Relaxed structures: C14H14Cl2N2O4Pt

Hydrostatic pressure was applied to C14H14Cl2N2O4Pt. The atoms and the lattice relaxed at each pressure.

C14H14Cl2N2O4Pt (C2/c), relaxed in HSE06+D3 (VASP):
{"group": "C2/c", "cell": {"a": 13.318, "b": 8.215, "c": 14.858, "beta": 96.79}, "sites": [["C", "8f", 0.0191, 0.1088, 0.1027], ["C", "8f", 0.0594, 0.2307, 0.0541], ["C", "8f", 0.151, 0.2998, 0.0889], ["C", "8f", 0.1539, 0.1225, 0.2163], ["C", "8f", 0.181, 0.4022, 0.4103], ["C", "8f", 0.199, 0.2439, 0.171], ["C", "8f", 0.1991, 0.4316, 0.0402], ["Cl", "8f", 0.0786, 0.3146, 0.6725], ["H", "8f", 0.0198, 0.2702, 0.9899], ["H", "8f", 0.0522, 0.0514, 0.421], ["H", "8f", 0.1342, 0.4079, 0.3453], ["H", "8f", 0.1726, 0.2858, 0.4436], ["H", "8f", 0.1884, 0.0764, 0.2809], ["H", "8f", 0.2284, 0.2091, 0.8004], ["H", "8f", 0.2397, 0.0804, 0.5982], ["N", "8f", 0.0655, 0.056, 0.1824], ["O", "8f", 0.1449, 0.4692, 0.9629], ["O", "8f", 0.2207, 0.0055, 0.9314], ["Pt", "4e", 0, 0.1202, 0.75]]}

C14H14Cl2N2O4Pt (C2/c), relaxed in rVV10 (our DFT code):
{"group": "C2/c", "cell": {"a": 13.309, "b": 8.15, "c": 14.657, "beta": 96.99}, "sites": [["C", "8f", 0.0176, 0.1058, 0.1005], ["C", "8f", 0.0575, 0.2303, 0.0512], ["C", "8f", 0.1511, 0.2988, 0.0855], ["C", "8f", 0.1567, 0.116, 0.2151], ["C", "8f", 0.18, 0.3947, 0.4039], ["C", "8f", 0.199, 0.4328, 0.0361], ["C", "8f", 0.201, 0.2397, 0.1684], ["Cl", "8f", 0.0818, 0.3321, 0.6721], ["H", "8f", 0.0162, 0.2725, 0.9867], ["H", "8f", 0.0549, 0.0486, 0.4227], ["H", "8f", 0.134, 0.4013, 0.3369], ["H", "8f", 0.1698, 0.2779, 0.4384], ["H", "8f", 0.1926, 0.0678, 0.2803], ["H", "8f", 0.2249, 0.2138, 0.8035], ["H", "8f", 0.2395, 0.0894, 0.6028], ["N", "8f", 0.0663, 0.0494, 0.1813], ["O", "8f", 0.143, 0.4715, 0.9566], ["O", "8f", 0.2197, 0.0032, 0.9352], ["Pt", "4e", 0, 0.131, 0.75]]}

C14H14Cl2N2O4Pt (C2/c), relaxed in r2SCAN+D3(BJ) (our DFT code):
{"group": "C2/c", "cell": {"a": 13.14, "b": 8.171, "c": 14.772, "beta": 96.18}, "sites": [["C", "8f", 0.0189, 0.1018, 0.1021], ["C", "8f", 0.059, 0.2256, 0.0532], ["C", "8f", 0.1513, 0.2968, 0.0876], ["C", "8f", 0.1555, 0.1177, 0.2159], ["C", "8f", 0.1808, 0.3979, 0.4103], ["C", "8f", 0.1991, 0.431, 0.0389], ["C", "8f", 0.2002, 0.241, 0.1699], ["Cl", "8f", 0.0809, 0.3249, 0.6716], ["H", "8f", 0.0188, 0.2655, 0.9891], ["H", "8f", 0.0528, 0.0426, 0.421], ["H", "8f", 0.1345, 0.4019, 0.3448], ["H", "8f", 0.1709, 0.283, 0.4454], ["H", "8f", 0.1903, 0.0716, 0.2807], ["H", "8f", 0.2267, 0.21, 0.802], ["H", "8f", 0.2385, 0.0862, 0.5976], ["N", "8f", 0.0663, 0.049, 0.1821], ["O", "8f", 0.1438, 0.4691, 0.9615], ["O", "8f", 0.2203, 0.0045, 0.933], ["Pt", "4e", 0, 0.1281, 0.75]]}

C14H14Cl2N2O4Pt (C2/c), at 1.5 GPa, relaxed in HSE06+D3 (VASP):
{"group": "C2/c", "cell": {"a": 13.169, "b": 7.978, "c": 14.208, "beta": 97.28}, "sites": [["C", "8f", 0.0159, 0.1045, 0.1003], ["C", "8f", 0.055, 0.2316, 0.0502], ["C", "8f", 0.1498, 0.2977, 0.0844], ["C", "8f", 0.1573, 0.1097, 0.2152], ["C", "8f", 0.176, 0.3905, 0.4003], ["C", "8f", 0.1977, 0.4326, 0.0332], ["C", "8f", 0.2016, 0.2355, 0.1679], ["Cl", "8f", 0.0824, 0.3389, 0.6735], ["H", "8f", 0.0123, 0.2771, 0.9851], ["H", "8f", 0.0575, 0.0478, 0.423], ["H", "8f", 0.1276, 0.3946, 0.3325], ["H", "8f", 0.1688, 0.272, 0.4365], ["H", "8f", 0.1945, 0.0594, 0.2814], ["H", "8f", 0.2232, 0.2198, 0.8042], ["H", "8f", 0.2441, 0.0919, 0.6091], ["N", "8f", 0.0662, 0.0446, 0.1813], ["O", "8f", 0.1403, 0.476, 0.9544], ["O", "8f", 0.2189, 0.0076, 0.939], ["Pt", "4e", 0, 0.1379, 0.75]]}

C14H14Cl2N2O4Pt (C2/c), at 1.5 GPa, relaxed in rVV10 (our DFT code):
{"group": "C2/c", "cell": {"a": 13.181, "b": 8.053, "c": 13.855, "beta": 96.45}, "sites": [["C", "8f", 0.0155, 0.1032, 0.0989], ["C", "8f", 0.0539, 0.2327, 0.048], ["C", "8f", 0.1502, 0.2967, 0.0808], ["C", "8f", 0.1609, 0.1015, 0.2128], ["C", "8f", 0.1716, 0.3791, 0.3957], ["C", "8f", 0.1968, 0.4342, 0.0288], ["C", "8f", 0.2041, 0.2298, 0.1642], ["Cl", "8f", 0.0872, 0.3506, 0.6731], ["H", "8f", 0.0093, 0.2821, 0.9833], ["H", "8f", 0.0588, 0.0483, 0.4233], ["H", "8f", 0.1198, 0.3757, 0.3284], ["H", "8f", 0.1673, 0.2661, 0.4388], ["H", "8f", 0.1995, 0.0484, 0.2792], ["H", "8f", 0.2198, 0.2267, 0.8089], ["H", "8f", 0.2493, 0.1038, 0.6192], ["N", "8f", 0.0682, 0.0382, 0.1798], ["O", "8f", 0.137, 0.48, 0.9487], ["O", "8f", 0.2193, 0.0051, 0.944], ["Pt", "4e", 0, 0.146, 0.75]]}

C14H14Cl2N2O4Pt (C2/c), at 1.5 GPa, relaxed in r2SCAN+D3(BJ) (our DFT code):
{"group": "C2/c", "cell": {"a": 13.111, "b": 8.046, "c": 13.766, "beta": 95.7}, "sites": [["C", "8f", 0.0161, 0.1011, 0.1002], ["C", "8f", 0.0544, 0.2307, 0.0493], ["C", "8f", 0.15, 0.2947, 0.0818], ["C", "8f", 0.1603, 0.0996, 0.2131], ["C", "8f", 0.1716, 0.3794, 0.4], ["C", "8f", 0.1966, 0.4326, 0.03], ["C", "8f", 0.2035, 0.2279, 0.1647], ["Cl", "8f", 0.0873, 0.3465, 0.673], ["H", "8f", 0.0104, 0.2798, 0.985], ["H", "8f", 0.0578, 0.0461, 0.4215], ["H", "8f", 0.1204, 0.3737, 0.3331], ["H", "8f", 0.1667, 0.2683, 0.4441], ["H", "8f", 0.1984, 0.0461, 0.279], ["H", "8f", 0.221, 0.2281, 0.8087], ["H", "8f", 0.2494, 0.1048, 0.6156], ["N", "8f", 0.0683, 0.0364, 0.1804], ["O", "8f", 0.1372, 0.4797, 0.9516], ["O", "8f", 0.2201, 0.0077, 0.9434], ["Pt", "4e", 0, 0.1454, 0.75]]}

C14H14Cl2N2O4Pt (C2/c), at 3 GPa, relaxed in HSE06+D3 (VASP):
{"group": "C2/c", "cell": {"a": 13.07, "b": 7.936, "c": 13.53, "beta": 96.55}, "sites": [["C", "8f", 0.0146, 0.1028, 0.0991], ["C", "8f", 0.0525, 0.234, 0.0478], ["C", "8f", 0.1495, 0.2958, 0.0804], ["C", "8f", 0.1611, 0.0967, 0.2125], ["C", "8f", 0.1698, 0.3765, 0.3948], ["C", "8f", 0.1961, 0.4343, 0.0276], ["C", "8f", 0.2044, 0.2261, 0.1637], ["Cl", "8f", 0.087, 0.352, 0.674], ["H", "8f", 0.0074, 0.2859, 0.983], ["H", "8f", 0.0603, 0.0489, 0.4231], ["H", "8f", 0.1165, 0.37, 0.3274], ["H", "8f", 0.1677, 0.2636, 0.4397], ["H", "8f", 0.2004, 0.0416, 0.2793], ["H", "8f", 0.2188, 0.2321, 0.8097], ["H", "8f", 0.2482, 0.3937, 0.3773], ["N", "8f", 0.0681, 0.0353, 0.1798], ["O", "8f", 0.1365, 0.4823, 0.9478], ["O", "8f", 0.2194, 0.007, 0.9451], ["Pt", "4e", 0, 0.1492, 0.75]]}

C14H14Cl2N2O4Pt (C2/c), at 3 GPa, relaxed in rVV10 (our DFT code):
{"group": "C2/c", "cell": {"a": 13.053, "b": 8.018, "c": 13.34, "beta": 95.96}, "sites": [["C", "8f", 0.0147, 0.1023, 0.0979], ["C", "8f", 0.0522, 0.235, 0.0464], ["C", "8f", 0.1502, 0.2965, 0.0782], ["C", "8f", 0.1638, 0.094, 0.2114], ["C", "8f", 0.1678, 0.3702, 0.3911], ["C", "8f", 0.1961, 0.4362, 0.0248], ["C", "8f", 0.2064, 0.225, 0.1618], ["Cl", "8f", 0.0902, 0.36, 0.6735], ["H", "8f", 0.0058, 0.2887, 0.9819], ["H", "8f", 0.0608, 0.0487, 0.4235], ["H", "8f", 0.1132, 0.3612, 0.3236], ["H", "8f", 0.1663, 0.2605, 0.4395], ["H", "8f", 0.2037, 0.038, 0.2787], ["H", "8f", 0.2163, 0.2327, 0.812], ["H", "8f", 0.2465, 0.3865, 0.3714], ["N", "8f", 0.0697, 0.0323, 0.1788], ["O", "8f", 0.1344, 0.4849, 0.9438], ["O", "8f", 0.2188, 0.0038, 0.9486], ["Pt", "4e", 0, 0.1538, 0.75]]}

C14H14Cl2N2O4Pt (C2/c), at 3 GPa, relaxed in r2SCAN+D3(BJ) (our DFT code):
{"group": "C2/c", "cell": {"a": 12.997, "b": 8.004, "c": 13.205, "beta": 95.28}, "sites": [["C", "8f", 0.0151, 0.1007, 0.099], ["C", "8f", 0.0526, 0.2333, 0.0473], ["C", "8f", 0.15, 0.2946, 0.0789], ["C", "8f", 0.1634, 0.0916, 0.2115], ["C", "8f", 0.1672, 0.37, 0.3945], ["C", "8f", 0.1956, 0.4349, 0.0254], ["C", "8f", 0.2059, 0.223, 0.162], ["Cl", "8f", 0.0905, 0.3563, 0.6736], ["H", "8f", 0.0066, 0.2871, 0.9831], ["H", "8f", 0.0601, 0.0474, 0.4217], ["H", "8f", 0.1126, 0.3581, 0.3279], ["H", "8f", 0.166, 0.2628, 0.4447], ["H", "8f", 0.203, 0.0351, 0.2784], ["H", "8f", 0.2173, 0.2346, 0.812], ["H", "8f", 0.2454, 0.3851, 0.3732], ["N", "8f", 0.0699, 0.0304, 0.1793], ["O", "8f", 0.1344, 0.4846, 0.9458], ["O", "8f", 0.22, 0.0058, 0.9484], ["Pt", "4e", 0, 0.1534, 0.75]]}

C14H14Cl2N2O4Pt (C2/c), at 4.5 GPa, relaxed in HSE06+D3 (VASP):
{"group": "C2/c", "cell": {"a": 12.918, "b": 7.916, "c": 13.125, "beta": 96.04}, "sites": [["C", "8f", 0.0142, 0.102, 0.0982], ["C", "8f", 0.0514, 0.2357, 0.0464], ["C", "8f", 0.1497, 0.2964, 0.0784], ["C", "8f", 0.1638, 0.0919, 0.2115], ["C", "8f", 0.1671, 0.3699, 0.3906], ["C", "8f", 0.1956, 0.4368, 0.0244], ["C", "8f", 0.2066, 0.2237, 0.1619], ["Cl", "8f", 0.0895, 0.3585, 0.6741], ["H", "8f", 0.0048, 0.2906, 0.9817], ["H", "8f", 0.0618, 0.0486, 0.4234], ["H", "8f", 0.112, 0.3602, 0.3227], ["H", "8f", 0.1664, 0.2591, 0.4391], ["H", "8f", 0.2042, 0.035, 0.279], ["H", "8f", 0.2156, 0.2349, 0.812], ["H", "8f", 0.2457, 0.386, 0.3702], ["N", "8f", 0.0696, 0.0312, 0.179], ["O", "8f", 0.1344, 0.4863, 0.9438], ["O", "8f", 0.2189, 0.0042, 0.9487], ["Pt", "4e", 0, 0.1546, 0.75]]}

C14H14Cl2N2O4Pt (C2/c), at 4.5 GPa, relaxed in rVV10 (our DFT code):
{"group": "C2/c", "cell": {"a": 12.929, "b": 7.994, "c": 12.985, "beta": 95.61}, "sites": [["C", "8f", 0.0142, 0.1014, 0.0971], ["C", "8f", 0.0513, 0.2362, 0.0452], ["C", "8f", 0.1504, 0.2966, 0.0766], ["C", "8f", 0.1655, 0.3645, 0.3881], ["C", "8f", 0.166, 0.0895, 0.2107], ["C", "8f", 0.1957, 0.4378, 0.0222], ["C", "8f", 0.2082, 0.2226, 0.1605], ["Cl", "8f", 0.092, 0.3664, 0.6737], ["H", "8f", 0.0035, 0.2927, 0.9809], ["H", "8f", 0.0621, 0.0484, 0.4238], ["H", "8f", 0.109, 0.3519, 0.3207], ["H", "8f", 0.1659, 0.2573, 0.4401], ["H", "8f", 0.2067, 0.0323, 0.2789], ["H", "8f", 0.2137, 0.2353, 0.8137], ["H", "8f", 0.244, 0.3799, 0.3652], ["N", "8f", 0.0709, 0.0284, 0.1781], ["O", "8f", 0.1326, 0.488, 0.9404], ["O", "8f", 0.2183, 0.0022, 0.9515], ["Pt", "4e", 0, 0.159, 0.75]]}

C14H14Cl2N2O4Pt (C2/c), at 4.5 GPa, relaxed in r2SCAN+D3(BJ) (our DFT code):
{"group": "C2/c", "cell": {"a": 12.842, "b": 7.973, "c": 12.872, "beta": 94.91}, "sites": [["C", "8f", 0.0148, 0.1003, 0.0981], ["C", "8f", 0.0517, 0.235, 0.0458], ["C", "8f", 0.1503, 0.2959, 0.077], ["C", "8f", 0.1646, 0.3654, 0.3898], ["C", "8f", 0.1657, 0.0894, 0.211], ["C", "8f", 0.1953, 0.4376, 0.0222], ["C", "8f", 0.2078, 0.2226, 0.1606], ["Cl", "8f", 0.0924, 0.3617, 0.6737], ["H", "8f", 0.0043, 0.2908, 0.9816], ["H", "8f", 0.0613, 0.047, 0.4222], ["H", "8f", 0.108, 0.3514, 0.3231], ["H", "8f", 0.1653, 0.2594, 0.4427], ["H", "8f", 0.2061, 0.0321, 0.2789], ["H", "8f", 0.2145, 0.2346, 0.8137], ["H", "8f", 0.2429, 0.3802, 0.3654], ["N", "8f", 0.0712, 0.0279, 0.1786], ["O", "8f", 0.1324, 0.4876, 0.9418], ["O", "8f", 0.2193, 0.0024, 0.9523], ["Pt", "4e", 0, 0.1573, 0.75]]}

C14H14Cl2N2O4Pt (C2/c), at 6 GPa, relaxed in HSE06+D3 (VASP):
{"group": "C2/c", "cell": {"a": 12.769, "b": 7.895, "c": 12.84, "beta": 95.6}, "sites": [["C", "8f", 0.014, 0.1006, 0.0975], ["C", "8f", 0.0509, 0.2363, 0.0455], ["C", "8f", 0.1501, 0.2969, 0.0772], ["C", "8f", 0.1649, 0.3652, 0.3878], ["C", "8f", 0.1659, 0.0889, 0.2111], ["C", "8f", 0.1955, 0.4388, 0.0222], ["C", "8f", 0.2084, 0.2226, 0.1609], ["Cl", "8f", 0.091, 0.3641, 0.6739], ["H", "8f", 0.0031, 0.2931, 0.9807], ["H", "8f", 0.0627, 0.0472, 0.4237], ["H", "8f", 0.108, 0.3531, 0.32], ["H", "8f", 0.1657, 0.2561, 0.4391], ["H", "8f", 0.2071, 0.0313, 0.2793], ["H", "8f", 0.213, 0.2355, 0.8131], ["H", "8f", 0.2437, 0.3808, 0.3647], ["N", "8f", 0.0708, 0.0279, 0.1784], ["O", "8f", 0.1327, 0.4891, 0.9412], ["O", "8f", 0.2181, 0.0019, 0.9516], ["Pt", "4e", 0, 0.159, 0.75]]}

C14H14Cl2N2O4Pt (C2/c), at 6 GPa, relaxed in rVV10 (our DFT code):
{"group": "C2/c", "cell": {"a": 12.817, "b": 7.961, "c": 12.735, "beta": 95.41}, "sites": [["C", "8f", 0.0139, 0.1006, 0.0967], ["C", "8f", 0.0505, 0.2372, 0.0445], ["C", "8f", 0.1507, 0.2969, 0.0755], ["C", "8f", 0.1637, 0.3607, 0.3855], ["C", "8f", 0.1677, 0.0869, 0.2105], ["C", "8f", 0.1956, 0.4392, 0.0201], ["C", "8f", 0.2097, 0.2214, 0.1597], ["Cl", "8f", 0.0929, 0.3716, 0.6736], ["H", "8f", 0.0017, 0.2957, 0.9804], ["H", "8f", 0.0632, 0.0479, 0.4239], ["H", "8f", 0.1051, 0.345, 0.3184], ["H", "8f", 0.1662, 0.2553, 0.4404], ["H", "8f", 0.2089, 0.029, 0.2795], ["H", "8f", 0.2114, 0.2364, 0.8147], ["H", "8f", 0.2419, 0.3761, 0.3595], ["N", "8f", 0.0718, 0.0257, 0.1777], ["O", "8f", 0.1313, 0.4898, 0.9376], ["O", "8f", 0.2177, 0.0001, 0.954], ["Pt", "4e", 0, 0.1629, 0.75]]}

C14H14Cl2N2O4Pt (C2/c), at 6 GPa, relaxed in r2SCAN+D3(BJ) (our DFT code):
{"group": "C2/c", "cell": {"a": 12.723, "b": 7.941, "c": 12.619, "beta": 94.71}, "sites": [["C", "8f", 0.0145, 0.0997, 0.0975], ["C", "8f", 0.051, 0.2361, 0.0448], ["C", "8f", 0.1506, 0.2966, 0.0757], ["C", "8f", 0.1628, 0.3619, 0.3865], ["C", "8f", 0.1675, 0.0872, 0.2107], ["C", "8f", 0.1951, 0.4394, 0.0199], ["C", "8f", 0.2094, 0.222, 0.1597], ["Cl", "8f", 0.0936, 0.3665, 0.6737], ["H", "8f", 0.0025, 0.2937, 0.9806], ["H", "8f", 0.0625, 0.0466, 0.4225], ["H", "8f", 0.1045, 0.3459, 0.3199], ["H", "8f", 0.1651, 0.257, 0.4416], ["H", "8f", 0.2084, 0.0295, 0.2795], ["H", "8f", 0.2121, 0.2351, 0.8149], ["H", "8f", 0.2411, 0.3766, 0.3597], ["N", "8f", 0.0722, 0.0256, 0.1782], ["O", "8f", 0.1309, 0.4897, 0.9388], ["O", "8f", 0.2187, 0, 0.9551], ["Pt", "4e", 0, 0.1608, 0.75]]}
